Trigonal GeVTe3 from first principles

This crystal was modelled from GeCrTe3 (R-3) by replacing Cr by V.

How was it computed?
The geometry is from r2SCAN+rVV10 (500 eV cutoff) under symmetry constraints. Single-point runs followed with the hybrid HSE06.

Computing times, on virtual CPUs of a shared Intel Xeon server
Method | k-points | One run
r2SCAN+rVV10 | 6×6×6 | 3.2 min on 4 CPUs
r2SCAN | 6×6×6 | 5 min on 2 CPUs
HSE06 | 6×6×6 | 4.5 min on 16 CPUs
PBEsol+DMFT (w2dynamics) | 6×6×6 | not given
One run is the wall time to compute the 10-atom cell from scratch, at fixed geometry with those k-points, plus any analysis of its bands, orbitals and charges, which differs between methods. DMFT's k-points and times are for primitive cells, which can have fewer atoms, and one run covers its bands and all the iterations of its loop.

A machine-learned potential finds that this structure, once disturbed, distorts and gains at least 6 meV per atom. Spin-orbit coupling is left out of the properties listed below, though the crystal holds Te. Bulk GeVTe3 was computed with parallel spins. At its relaxed geometry under rVV10, the lower of two antiparallel starts ends within 15 meV per magnetic atom, so the true order is left open.

Where are the atoms?
The crystal is trigonal (R-3). Its primitive cell in JSON:
{"lattice_angstrom": [[3.472, 2.0045, 6.8072], [-3.472, 2.0045, 6.8072], [0.0, -4.0091, 6.8072]], "species": ["V", "V", "Ge", "Ge", "Te", "Te", "Te", "Te", "Te", "Te"], "fractional": [[0.8346, 0.8346, 0.8346], [0.1654, 0.1654, 0.1654], [0.5585, 0.5585, 0.5585], [0.4415, 0.4415, 0.4415], [0.779, 0.0502, 0.418], [0.221, 0.9498, 0.582], [0.0502, 0.418, 0.779], [0.9498, 0.582, 0.221], [0.418, 0.779, 0.0502], [0.582, 0.221, 0.9498]]}

What does the calculation predict?
Property | r2SCAN+rVV10 | HSE06
Band gap (eV) | 0.03 | 0.79
Formation energy (eV/atom) | −0.308 | n/a
Spin moment per atom (μB) | 0.40 | 0.40
Volume per atom (Å³) | 28.43 | n/a

The r2SCAN+rVV10 gap is so narrow that the bands may be crossed or inverted. rVV10 in a DFT program disagrees on the formation energy, giving −0.125 eV/atom. Dynamical mean-field theory (PBEsol+DMFT in w2dynamics; U = 4.9 eV and J = 0.64 eV on V d; a static U of 2 eV on Te p) describes the paramagnet at 600 K. Such results depend on U and J, and some true Mott insulators stay metals. The paramagnet is a metal whose carriers scatter strongly off the large moments of V, so no mass enhancement is given. It has unscreened d moments of up to 2.7 μB.

What is known of its stability?
At 0 K, r2SCAN+rVV10 finds no imaginary vibration at the zone centre, though rVV10 in a DFT program finds it unstable, with imaginary vibration at the zone centre (down to 120i cm⁻¹).